Relaxed structures: PtPdGeSi

Films of PtPdGeSi with (001) faces were cut to different thicknesses. Each has the bulk's composition, and bare surfaces. Indices refer to the conventional cell of the ordered crystal (P21/m). The in-plane lattice was held at the bulk's, and all atoms relaxed.

The (001) surface of PtPdGeSi (P21/m), 6.1 Å film, relaxed in PBEsol:
8
Lattice="5.6176 0 0 0 3.6062 0 0 0 18.0375" pbc="T T F"
Ge 3.828 0.902 6.486
Pd 5.518 2.705 7.533
Pt 2.788 2.705 7.881
Si 1.221 0.902 8.317
Si 4.392 2.705 9.72
Pt 2.825 0.902 10.156
Pd 0.095 0.902 10.504
Ge 1.785 2.705 11.552

The (001) surface of PtPdGeSi (P21/m), 12.2 Å film, relaxed in PBEsol:
16
Lattice="5.6176 0 0 0 3.6062 0 0 0 24.1159" pbc="T T F"
Ge 3.825 0.902 6.451
Pd 5.603 2.705 7.385
Pt 2.828 2.705 7.864
Si 1.152 0.902 8.412
Si 4.536 2.705 9.534
Pt 2.852 0.902 10.146
Pd 0.006 0.902 10.818
Ge 1.759 2.705 11.535
Ge 3.849 0.902 12.581
Pd 5.603 2.705 13.298
Pt 2.756 2.705 13.97
Si 1.072 0.902 14.582
Si 4.456 2.705 15.704
Pt 2.781 0.902 16.252
Pd 0.006 0.902 16.731
Ge 1.783 2.705 17.665

The (001) surface of PtPdGeSi (P21/m), 18.2 Å film, relaxed in PBEsol:
24
Lattice="5.6176 0 0 0 3.6062 0 0 0 30.1944" pbc="T T F"
Ge 3.801 0.902 6.44
Pd 5.598 2.705 7.38
Pt 2.823 2.705 7.865
Si 1.147 0.902 8.405
Si 4.539 2.705 9.524
Pt 2.848 0.902 10.143
Pd 0.002 0.902 10.829
Ge 1.763 2.705 11.526
Ge 3.84 0.902 12.573
Pd 5.613 2.705 13.29
Pt 2.766 2.705 13.977
Si 1.042 0.902 14.605
Si 4.562 2.705 15.589
Pt 2.838 0.902 16.218
Pd 5.608 0.902 16.905
Ge 1.764 2.705 17.621
Ge 3.841 0.902 18.668
Pd 5.602 2.705 19.365
Pt 2.755 2.705 20.052
Si 1.064 0.902 20.67
Si 4.457 2.705 21.789
Pt 2.781 0.902 22.329
Pd 0.006 0.902 22.814
Ge 1.802 2.705 23.755
